Relaxed structures: In2TeSe

Biaxial strain was applied to In2TeSe in the (0001) plane. Positive strain is tensile. Indices refer to the conventional cell of the ordered crystal (R3m). The atoms and the rest of the lattice relaxed, so that the only stress is the imposed one.

In2TeSe (R3m), -1.5% biaxial strain in the (0001) plane, relaxed in PBE+D3(BJ) (VASP):
{"group": "R3m", "cell": {"a": 4.121, "c": 25.692}, "sites": [["In", "3a", 0, 0, 0.0044], ["In", "3a", 0, 0, 0.1128], ["Se", "3a", 0, 0, 0.828], ["Te", "3a", 0, 0, 0.6124]]}

In2TeSe (R3m), -3% biaxial strain in the (0001) plane, relaxed in PBE+D3(BJ) (VASP):
{"group": "R3m", "cell": {"a": 4.058, "c": 25.973}, "sites": [["In", "3a", 0, 0, 0.005], ["In", "3a", 0, 0, 0.1122], ["Se", "3a", 0, 0, 0.8282], ["Te", "3a", 0, 0, 0.6123]]}

In2TeSe (R3m), -4.5% biaxial strain in the (0001) plane, relaxed in PBE+D3(BJ) (VASP):
{"group": "R3m", "cell": {"a": 3.995, "c": 26.228}, "sites": [["In", "3a", 0, 0, 0.8885], ["In", "3a", 0, 0, 0.9944], ["Se", "3a", 0, 0, 0.1716], ["Te", "3a", 0, 0, 0.3878]]}

In2TeSe (R3m), -4.5% biaxial strain in the (0001) plane, other dimensions held, relaxed in PBE+D3(BJ) (VASP):
{"group": "R3m", "cell": {"a": 3.995, "c": 25.393}, "sites": [["In", "3a", 0, 0, 0.8871], ["In", "3a", 0, 0, 0.9956], ["Se", "3a", 0, 0, 0.1692], ["Te", "3a", 0, 0, 0.3905]]}
